Relaxed structures: FeRu

In FeRu, every Fe atom was replaced by Ni, Mo or Pt. Each began in the structure of FeRu, and the atoms and the lattice relaxed within its symmetry.

RuPt (P4/mmm), held on the lattice of FeRu, relaxed in PBEsol (VASP):
{"group": "P4/mmm", "cell": {"a": 2.57, "c": 3.546}, "sites": [["Pt", "1a", 0, 0, 0], ["Ru", "1d", 0.5, 0.5, 0.5]]}
